Relaxed structures: YScFe2CGe2

In YScFe2CGe2, every Sc atom was replaced by Zr, Lu or Hf. Each began in the structure of YScFe2CGe2, and the atoms and the lattice relaxed within its symmetry.

YScFe2CGe2 (Cm), relaxed in r2SCAN (VASP):
{"group": "Cm", "cell": {"a": 10.47, "b": 3.888, "c": 6.649, "beta": 128.33}, "sites": [["C", "2a", 0.0627, 0.5, 0.3022], ["Fe", "2a", 0.2574, 0.5, 0.382], ["Fe", "2a", 0.3625, 0, 0.1999], ["Ge", "2a", 0.2187, 0.5, 0.9905], ["Ge", "2a", 0.3972, 0, 0.5821], ["Sc", "2a", 0.1128, 0, 0.5713], ["Y", "2a", 0.001, 0, 0.0004]]}

YZrFe2CGe2 (Cm), relaxed in PBEsol (VASP):
{"group": "Cm", "cell": {"a": 10.355, "b": 3.808, "c": 6.595, "beta": 127.5}, "sites": [["C", "2a", 0.0628, 0.5, 0.3044], ["Fe", "2a", 0.2573, 0.5, 0.3763], ["Fe", "2a", 0.3611, 0, 0.203], ["Ge", "2a", 0.2167, 0.5, 0.9807], ["Ge", "2a", 0.3987, 0, 0.5902], ["Y", "2a", 0.0006, 0, 0.0005], ["Zr", "2a", 0.1151, 0, 0.5733]]}

YLuFe2CGe2 (Cm), relaxed in PBEsol (VASP):
{"group": "Cm", "cell": {"a": 10.478, "b": 3.902, "c": 6.654, "beta": 128.32}, "sites": [["C", "2a", 0.061, 0.5, 0.2961], ["Fe", "2a", 0.2575, 0.5, 0.382], ["Fe", "2a", 0.3614, 0, 0.1983], ["Ge", "2a", 0.2196, 0.5, 0.9936], ["Ge", "2a", 0.3969, 0, 0.5826], ["Lu", "2a", 0.1148, 0, 0.5758], ["Y", "2a", 0.0012, 0, 0.0001]]}

YHfFe2CGe2 (Cm), relaxed in PBEsol (VASP):
{"group": "Cm", "cell": {"a": 10.322, "b": 3.791, "c": 6.556, "beta": 127.36}, "sites": [["C", "2a", 0.0644, 0.5, 0.3089], ["Fe", "2a", 0.2584, 0.5, 0.3777], ["Fe", "2a", 0.3612, 0, 0.2026], ["Ge", "2a", 0.215, 0.5, 0.9767], ["Ge", "2a", 0.3991, 0, 0.5918], ["Hf", "2a", 0.1139, 0, 0.5705], ["Y", "2a", 0.0005, 0, 0.0003]]}
